Relaxed structures: Nb3Al2C

In Nb3Al2C, one Al atom in 8 was replaced by Zn or Ga. All runs used one cell of 24 atoms, in which the atoms and the lattice relaxed.

Nb3Al2C (P4132), relaxed in BEEF-vdW (VASP):
{"group": "P4_132", "cell": {"a": 7.109}, "sites": [["Al", "8c", 0.0696, 0.0696, 0.0696], ["C", "4a", 0.125, 0.625, 0.875], ["Nb", "12d", 0.045, 0.875, 0.705]]}

Nb3Al2C (P4132), relaxed in LDA (GPAW):
{"group": "P4_132", "cell": {"a": 6.996}, "sites": [["Al", "8c", 0.0695, 0.0695, 0.0695], ["C", "4a", 0.125, 0.625, 0.875], ["Nb", "12d", 0.0449, 0.875, 0.7051]]}

Nb3Al2C (P4132), relaxed in r2SCAN+D3(BJ)-ATM+SOC (our DFT code):
{"group": "P4_132", "cell": {"a": 7.075}, "sites": [["Al", "8c", 0.0705, 0.0705, 0.0705], ["C", "4a", 0.125, 0.625, 0.875], ["Nb", "12d", 0.0449, 0.875, 0.7051]]}

Nb3Al2C (P4132), relaxed in rev-vdW-DF2 (CP2K):
{"group": "P4_132", "cell": {"a": 7.116}, "sites": [["Al", "8c", 0.0695, 0.0695, 0.0695], ["C", "4a", 0.125, 0.625, 0.875], ["Nb", "12d", 0.0451, 0.875, 0.7049]]}

Zn substituting for Al in Nb3Al2C (P4132), 1 in 8, relaxed in r2SCAN (our DFT code):
{"group": "R3", "cell": {"a": 10.024, "c": 12.281}, "sites": [["Al", "3a", 0, 0, 0.6795], ["Al", "9b", 0.0525, 0.5952, 0.7729], ["Al", "9b", 0.1183, 0.7389, 0.3094], ["C", "3a", 0, 0, 0.3746], ["C", "9b", 0.0003, 0.2497, 0.8766], ["Nb", "9b", 0.0025, 0.4207, 0.3754], ["Nb", "9b", 0.0557, 0.1934, 0.4878], ["Nb", "9b", 0.1643, 0.6677, 0.5411], ["Nb", "9b", 0.1943, 0.0568, 0.2624], ["Zn", "3a", 0, 0, 0.0692]]}

Zn substituting for Al in Nb3Al2C (P4132), 1 in 8, relaxed in PBEsol (our DFT code):
{"group": "R3", "cell": {"a": 9.963, "c": 12.207}, "sites": [["Al", "3a", 0, 0, 0.6806], ["Al", "9b", 0.052, 0.594, 0.7724], ["Al", "9b", 0.119, 0.7402, 0.3097], ["C", "3a", 0, 0, 0.3747], ["C", "9b", 0.0003, 0.2499, 0.8764], ["Nb", "9b", 0.0021, 0.4203, 0.3754], ["Nb", "9b", 0.056, 0.1935, 0.4877], ["Nb", "9b", 0.1643, 0.6675, 0.5412], ["Nb", "9b", 0.1943, 0.057, 0.2625], ["Zn", "3a", 0, 0, 0.0684]]}

Zn substituting for Al in Nb3Al2C (P4132), 1 in 8, relaxed in BEEF-vdW (VASP):
{"group": "R3", "cell": {"a": 10.048, "c": 12.313}, "sites": [["Al", "3a", 0, 0, 0.6803], ["Al", "9b", 0.051, 0.5939, 0.7727], ["Al", "9b", 0.1191, 0.7401, 0.3097], ["C", "3a", 0, 0, 0.3746], ["C", "9b", 0.0004, 0.2498, 0.8766], ["Nb", "9b", 0.0026, 0.4206, 0.3754], ["Nb", "9b", 0.0559, 0.1934, 0.4877], ["Nb", "9b", 0.1642, 0.6678, 0.5409], ["Nb", "9b", 0.1944, 0.057, 0.2626], ["Zn", "3a", 0, 0, 0.0684]]}

Zn substituting for Al in Nb3Al2C (P4132), 1 in 8, relaxed in r2SCAN+D3(BJ)-ATM+SOC (our DFT code):
{"group": "R3", "cell": {"a": 9.996, "c": 12.248}, "sites": [["Al", "3a", 0, 0, 0.6796], ["Al", "9b", 0.0524, 0.5951, 0.7728], ["Al", "9b", 0.1184, 0.7391, 0.3095], ["C", "3a", 0, 0, 0.3745], ["C", "9b", 0.0003, 0.2498, 0.8766], ["Nb", "9b", 0.0024, 0.4207, 0.3754], ["Nb", "9b", 0.0558, 0.1933, 0.4878], ["Nb", "9b", 0.1641, 0.6677, 0.5411], ["Nb", "9b", 0.1943, 0.0569, 0.2624], ["Zn", "3a", 0, 0, 0.0691]]}

Zn substituting for Al in Nb3Al2C (P4132), 1 in 8, relaxed in rev-vdW-DF2 (CP2K):
{"group": "R3", "cell": {"a": 10.056, "c": 12.32}, "sites": [["Al", "3a", 0, 0, 0.6804], ["Al", "9b", 0.0517, 0.594, 0.7725], ["Al", "9b", 0.1191, 0.7402, 0.3096], ["C", "3a", 0, 0, 0.3746], ["C", "9b", 0.0003, 0.2498, 0.8766], ["Nb", "9b", 0.0024, 0.4204, 0.3754], ["Nb", "9b", 0.0559, 0.1935, 0.4876], ["Nb", "9b", 0.1643, 0.6676, 0.5411], ["Nb", "9b", 0.1944, 0.057, 0.2625], ["Zn", "3a", 0, 0, 0.0692]]}

Ga substituting for Al in Nb3Al2C (P4132), 1 in 8, relaxed in r2SCAN (our DFT code):
{"group": "R3", "cell": {"a": 10.03, "c": 12.268}, "sites": [["Al", "3a", 0, 0, 0.6797], ["Al", "9b", 0.0475, 0.5941, 0.7732], ["Al", "9b", 0.1196, 0.7393, 0.3097], ["C", "3a", 0, 0, 0.3745], ["C", "9b", 0.0003, 0.2498, 0.8757], ["Ga", "3a", 0, 0, 0.07], ["Nb", "9b", 0.001, 0.4205, 0.3753], ["Nb", "9b", 0.056, 0.1932, 0.4881], ["Nb", "9b", 0.1637, 0.6676, 0.5416], ["Nb", "9b", 0.1941, 0.057, 0.2616]]}

Ga substituting for Al in Nb3Al2C (P4132), 1 in 8, relaxed in PBEsol (our DFT code):
{"group": "R3", "cell": {"a": 9.969, "c": 12.193}, "sites": [["Al", "3a", 0, 0, 0.6807], ["Al", "9b", 0.0469, 0.5927, 0.7728], ["Al", "9b", 0.1203, 0.7407, 0.31], ["C", "3a", 0, 0, 0.3747], ["C", "9b", 0.0002, 0.2498, 0.8756], ["Ga", "3a", 0, 0, 0.069], ["Nb", "9b", 0.0008, 0.4206, 0.3753], ["Nb", "9b", 0.056, 0.1932, 0.4883], ["Nb", "9b", 0.1635, 0.6674, 0.5417], ["Nb", "9b", 0.1938, 0.0569, 0.2615]]}

Ga substituting for Al in Nb3Al2C (P4132), 1 in 8, relaxed in BEEF-vdW (VASP):
{"group": "R3", "cell": {"a": 10.052, "c": 12.296}, "sites": [["Al", "3a", 0, 0, 0.6805], ["Al", "9b", 0.0464, 0.5929, 0.773], ["Al", "9b", 0.1203, 0.7404, 0.31], ["C", "3a", 0, 0, 0.3746], ["C", "9b", 0.0002, 0.2498, 0.8758], ["Ga", "3a", 0, 0, 0.0691], ["Nb", "9b", 0.0012, 0.4207, 0.3753], ["Nb", "9b", 0.0559, 0.1931, 0.4882], ["Nb", "9b", 0.1635, 0.6676, 0.5415], ["Nb", "9b", 0.194, 0.0569, 0.2615]]}

Ga substituting for Al in Nb3Al2C (P4132), 1 in 8, relaxed in LDA (GPAW):
{"group": "R3", "cell": {"a": 9.89, "c": 12.095}, "sites": [["Al", "3a", 0, 0, 0.6807], ["Al", "9b", 0.0464, 0.5926, 0.7729], ["Al", "9b", 0.1204, 0.7407, 0.3101], ["C", "3a", 0, 0, 0.3747], ["C", "9b", 0.0001, 0.2498, 0.8754], ["Ga", "3a", 0, 0, 0.0688], ["Nb", "9b", 0.0004, 0.4203, 0.3752], ["Nb", "9b", 0.056, 0.1933, 0.4882], ["Nb", "9b", 0.1634, 0.6669, 0.542], ["Nb", "9b", 0.1938, 0.0569, 0.2615]]}

Ga substituting for Al in Nb3Al2C (P4132), 1 in 8, relaxed in r2SCAN+D3(BJ)-ATM+SOC (our DFT code):
{"group": "R3", "cell": {"a": 10.001, "c": 12.234}, "sites": [["Al", "3a", 0, 0, 0.6798], ["Al", "9b", 0.0475, 0.594, 0.7732], ["Al", "9b", 0.1197, 0.7394, 0.3097], ["C", "3a", 0, 0, 0.3746], ["C", "9b", 0.0002, 0.2498, 0.8757], ["Ga", "3a", 0, 0, 0.0699], ["Nb", "9b", 0.0009, 0.4206, 0.3753], ["Nb", "9b", 0.056, 0.1932, 0.4882], ["Nb", "9b", 0.1635, 0.6675, 0.5416], ["Nb", "9b", 0.194, 0.057, 0.2615]]}

Ga substituting for Al in Nb3Al2C (P4132), 1 in 8, relaxed in rev-vdW-DF2 (CP2K):
{"group": "R3", "cell": {"a": 10.062, "c": 12.304}, "sites": [["Al", "3a", 0, 0, 0.6805], ["Al", "9b", 0.0465, 0.5928, 0.7728], ["Al", "9b", 0.1204, 0.7406, 0.3099], ["C", "3a", 0, 0, 0.3746], ["C", "9b", 0.0002, 0.2497, 0.8757], ["Ga", "3a", 0, 0, 0.0698], ["Nb", "9b", 0.001, 0.4206, 0.3753], ["Nb", "9b", 0.0559, 0.1932, 0.4882], ["Nb", "9b", 0.1635, 0.6674, 0.5416], ["Nb", "9b", 0.194, 0.057, 0.2615]]}
